Computed properties of EuZnS2 (R-3m)

EuZnS2 was modelled from EuZnTe2 (R-3m; itself made from EuTe by substitution) by replacing Te by S.

The geometry is from PBE (VASP, 500 eV cutoff) under symmetry constraints. Values from the machine-learned potential MACE-MPA-0 follow a separate relaxation.

Computing times, on virtual CPUs of a shared server
Method | k-points | One run
PBE (VASP) | 11×11×11 | 1.8 min on 8 CPUs
MACE-MPA-0 | n/a | under 1 s on 1 CPU
One run is the wall time to compute the 4-atom cell from scratch, at fixed geometry with those k-points, plus any analysis of its bands, orbitals and charges, which differs between methods.

A machine-learned potential finds that this structure, once disturbed, distorts and gains at least 75 meV per atom. The density of states is a broadened average over interpolated bands, and can be 20% or more from the value at the Fermi level itself. The orbitals' densities at the program's own Fermi level add up to more than the PBE density of states. Two such values in three are over 10% too low, and some by half. The formation energy's elemental references include the S8 molecule. PBE: Without U the 4f levels lie too near the Fermi level. The Fermi velocity is from interpolated bands, which at times puts it 10 to 20% too low. The spins were started parallel, and another order may lie lower.

data_EuZnS2
_symmetry_space_group_name_H-M 'R-3m'
_symmetry_Int_Tables_number 166
_cell_length_a 3.926
_cell_length_b 3.926
_cell_length_c 18.81
_cell_angle_alpha 90
_cell_angle_beta 90
_cell_angle_gamma 120
loop_
_atom_site_label
_atom_site_fract_x
_atom_site_fract_y
_atom_site_fract_z
Zn1 0 0 0
S1 0 0 0.2615
Eu1 0 0 0.5

Property | Method and value
Formation energy (eV/atom) | PBE gives −1.225, MACE-MPA-0 gives −1.251
Spin moment per atom (μB) | PBE gives 1.75
Volume per atom (Å³) | PBE gives 20.93, MACE-MPA-0 gives 20.95
Bulk modulus (GPa) | MACE-MPA-0 gives 65
Density of states at E_F (states/eV per atom) | PBE gives 0.34
Mean Fermi velocity (10⁵ m/s) | PBE gives 1.4

It has no band gap in PBE, and the states at the Fermi level are mainly Eu f.

At 0 K, MACE-MPA-0 finds no imaginary vibration in a supercell of 32 atoms.